Computed properties of NiAu6Al (P4/mmm)

This crystal was derived from CoPt6Al (P4/mmm) by replacing Pt by Au, then replacing Co by Ni.

How was it computed?
PBEsol: plane-wave DFT (VASP), gave the structure
MACE-MPA-0: machine-learned potential, relaxed for itself
r2SCAN: meta-GGA DFT (VASP), at the PBEsol geometry

Computing times, on virtual CPUs of a shared Intel Xeon server
Method | k-points | One run
PBEsol (VASP) | 8×8×2 | not given
r2SCAN (VASP) | 8×8×2 | not given
MACE-MPA-0 | n/a | under 1 s on 1 CPU
PBEsol+DMFT (w2dynamics) | 10×10×6 | 11 min on 8 CPUs
One run is the wall time to compute the 16-atom cell from scratch, at fixed geometry with those k-points, plus any analysis of its bands, orbitals and charges, which differs between methods. DMFT's k-points and times are for primitive cells, which can have fewer atoms, and one run covers its bands and all the iterations of its loop.

The properties listed below are for a state with no moment on Ni. The density of states is a broadened average over interpolated bands, and can be 20% or more from the value at the Fermi level itself.

Where are the atoms?
The crystal is tetragonal, P4/mmm (No. 123), with a = 4.032 Å, c = 7.812 Å. Its sites are Al 1b (0, 0, 1/2); Ni 1a (0, 0, 0); Au 1c (1/2, 1/2, 0), 1d (1/2, 1/2, 1/2), 4i (0, 1/2, 0.247).

What does the calculation predict?
Method | Formation energy (eV/atom) | Volume per atom (Å³) | Bulk modulus (GPa) | Density of states within 0.4 eV of E_F (states/eV per atom)
PBEsol | −0.091 | 15.88 | n/a | 0.50
MACE-MPA-0 | −0.051 | 16.73 | 136 | n/a
r2SCAN | n/a | n/a | n/a | 0.45

It has no band gap in PBEsol. Dynamical mean-field theory (PBEsol+DMFT in w2dynamics; U = 8.5 eV and J = 0.93 eV on Ni d) describes the paramagnet at 600 K. Such results depend on U and J. The paramagnet is a Fermi liquid. It has a mass enhancement of 1.7 and no large unscreened d moment.

What is known of its stability?
At 0 K, MACE-MPA-0 finds a vibration that is very soft or unstable.